Relaxed structures: Hf2S3Se

Biaxial strain was applied to Hf2S3Se in the (0001) plane. Positive strain is tensile. The atoms and the rest of the lattice relaxed, so that the only stress is the imposed one.

Hf2S3Se (P3m1), -3% biaxial strain in the (0001) plane, relaxed in PBE+D3(BJ) (GPAW):
{"group": "P3m1", "cell": {"a": 3.524, "c": 11.786}, "sites": [["Hf", "1a", 0, 0, 0.0086], ["Hf", "1a", 0, 0, 0.4975], ["S", "1b", "1/3", "2/3", 0.3707], ["S", "1c", "2/3", "1/3", 0.1335], ["S", "1c", "2/3", "1/3", 0.6245], ["Se", "1b", "1/3", "2/3", 0.8652]]}

Hf2S3Se (P3m1), -1.5% biaxial strain in the (0001) plane, relaxed in PBE+D3(BJ) (GPAW):
{"group": "P3m1", "cell": {"a": 3.578, "c": 11.726}, "sites": [["Hf", "1a", 0, 0, 0.0087], ["Hf", "1a", 0, 0, 0.4975], ["S", "1b", "1/3", "2/3", 0.3722], ["S", "1c", "2/3", "1/3", 0.1321], ["S", "1c", "2/3", "1/3", 0.6231], ["Se", "1b", "1/3", "2/3", 0.8665]]}

Hf2S3Se (P3m1), +1.5% biaxial strain in the (0001) plane, relaxed in PBE+D3(BJ) (GPAW):
{"group": "P3m1", "cell": {"a": 3.687, "c": 11.587}, "sites": [["Hf", "1a", 0, 0, 0.009], ["Hf", "1a", 0, 0, 0.4976], ["S", "1b", "1/3", "2/3", 0.3751], ["S", "1c", "2/3", "1/3", 0.1292], ["S", "1c", "2/3", "1/3", 0.6202], ["Se", "1b", "1/3", "2/3", 0.8689]]}

Hf2S3Se (P3m1), +3% biaxial strain in the (0001) plane, relaxed in PBE+D3(BJ) (GPAW):
{"group": "P3m1", "cell": {"a": 3.741, "c": 11.507}, "sites": [["Hf", "1a", 0, 0, 0.0091], ["Hf", "1a", 0, 0, 0.4976], ["S", "1b", "1/3", "2/3", 0.3766], ["S", "1c", "2/3", "1/3", 0.1279], ["S", "1c", "2/3", "1/3", 0.6188], ["Se", "1b", "1/3", "2/3", 0.87]]}

Hf2S3Se (P3m1), +3% biaxial strain in the (0001) plane, other dimensions held, relaxed in PBE+D3(BJ) (GPAW):
{"group": "P3m1", "cell": {"a": 3.741, "c": 11.659}, "sites": [["Hf", "1a", 0, 0, 0.0091], ["Hf", "1a", 0, 0, 0.4976], ["S", "1b", "1/3", "2/3", 0.3779], ["S", "1c", "2/3", "1/3", 0.1265], ["S", "1c", "2/3", "1/3", 0.6174], ["Se", "1b", "1/3", "2/3", 0.8715]]}
